Computed properties of NaAg3Al (P6/mmm)

This crystal was modelled from NaPt3B (P6/mmm) by replacing B by Al, then replacing Pt by Ag.

The geometry is from r2SCAN (VASP, 450 eV cutoff) under symmetry constraints. Values from PBE (GPAW), the machine-learned potential PET-MAD-S 1.6 and PW91 (VASP) follow a separate relaxation.

Computing times, on virtual CPUs of a shared server
Method | k-points | One run
r2SCAN (VASP) | 7×7×5 | not given
r2SCAN (GPAW) | 7×7×5 | 2 min on 8 CPUs
PBE (GPAW) | 7×7×5 | 2 min on 2 CPUs
PW91 (VASP) | 7×7×5 | not given
PET-MAD-S 1.6 | n/a | under 1 s on 1 CPU
One run is the wall time to compute the 10-atom cell from scratch, at fixed geometry with those k-points, plus any analysis of its bands, orbitals and charges, which differs between methods.

The density of states is a broadened average over interpolated bands, and can be 20% or more from the value at the Fermi level itself.

Hexagonal, P6/mmm (No. 191), with a = 5.634 Å, c = 7.006 Å
Al 2d (1/3, 2/3, 1/2)
Na 1b (0, 0, 1/2), 1a (0, 0, 0)
Ag 6i (0, 1/2, 0.199)

Formation energy (eV/atom): r2SCAN gives −0.035, PBE gives −0.055, PET-MAD-S 1.6 gives −0.030, PW91 gives −0.068
Volume per atom (Å³): r2SCAN gives 19.26, PBE gives 19.92, PET-MAD-S 1.6 gives 19.28, PW91 gives 19.95
Density of states at E_F (states/eV per atom): r2SCAN gives 0.25, PBE gives 0.27, PW91 gives 0.27

It has no band gap in r2SCAN, and the states at the Fermi level are mainly Ag p and Ag d.

At 0 K, PET-MAD-S 1.6 finds almost no stiffness against one strain.